ScFe4Ag2In2 (P63/mmc)

The starting structure is that of DyPt4In4 (P63/mmc), with Pt replaced by Fe, the In on one of its sites replaced by Ag, and Dy replaced by Sc.

Method
VASP relaxed the atoms and the lattice in PBE, with PBE PAW potentials (Sc_sv, Fe_pv, Ag, In_d), a 520 eV cutoff, Gaussian smearing of 0.1 eV and 7×7×2 k-points along the computed cell's own vectors. The spins are collinear and spin–orbit coupling is left out, so no moment has an orbital part. An atom's moment is the part within a sphere round it, so the atoms' moments needn't add up to the cell's. In a test, such moments on V to Ni lay typically 0.2 to 0.4 μB from measured ordered moments. In a test, a search of spin orders like the one below ended with antiparallel spins for three in four known antiferromagnets, and with parallel ones for seven in eight ferromagnets.

Computing times, on virtual CPUs of a shared Intel Xeon server
Method | k-points | Work | Runs | Total CPU time
PBE (VASP) | 7×7×2 | 1 cell of 18 atoms, relaxed | 6 | 11 h
A total includes any relaxation, mostly from another method's geometry, and further runs for band edges, spin states, other properties or references, whose cells and meshes can differ.

The PBE formation energy is against the pure elements, each relaxed by the same method, and has no fitted corrections. In a test on known compounds, such values lay typically 0.05 eV per atom from measured enthalpies, and over 0.18 in one case of ten.

Results
Property | Method and value
Net spin moment of the 18-atom cell | PBE gives 0.00 μB
Formation energy | PBE gives 0.207 eV/atom
Volume | PBE gives 17.54 Å³ per atom

In PBE the state given has antiparallel spins that cancel, and no gap or one of under 0.1 eV. Its spins started with sizes of 3 μB on Fe. The crystal was first relaxed from a start with parallel spins, and two other patterns of signs were then tried at that geometry. The lower lay 16 meV per atom of Fe below the first state, so it was relaxed in its turn and is the one given. The first had antiparallel spins that don't cancel, with a net moment of 17.51 μB for this cell. An order that wasn't tried may lie lower. The relaxation kept the symmetry of the atoms and their starting spins. Any distortions of under 0.02 Å were then averaged out.

As the formation energy is positive, the crystal is unstable against its elements in this method.

Structure
The crystal is hexagonal (P63/mmc). Its 18-atom cell in extended XYZ format, in Å:
18
Lattice="4.4752 0 0 -2.2376 3.8756 0 0 0 18.2059" pbc="T T T"
Sc 2.238 1.292 13.654
Sc 0 2.584 4.551
Fe 2.238 1.292 16.166
Fe 0 2.584 2.04
Fe 0 2.584 7.063
Fe 2.238 1.292 11.143
Fe 2.238 1.292 5.792
Fe 0 2.584 12.414
Fe 0 2.584 14.895
Fe 2.238 1.292 3.311
Ag 2.238 1.292 8.448
Ag 0 2.584 9.758
Ag 0 2.584 17.551
Ag 2.238 1.292 0.655
In 0 0 15.637
In 0 0 2.569
In 0 0 6.534
In 0 0 11.672

Spin moments in μB, in the same order of atoms:
PBE: −0.36 0.36 2.38 −2.38 −2.38 2.38 −2.34 2.34 2.34 −2.34 0.00 0.00 0.00 0.00 −0.08 0.08 0.08 −0.08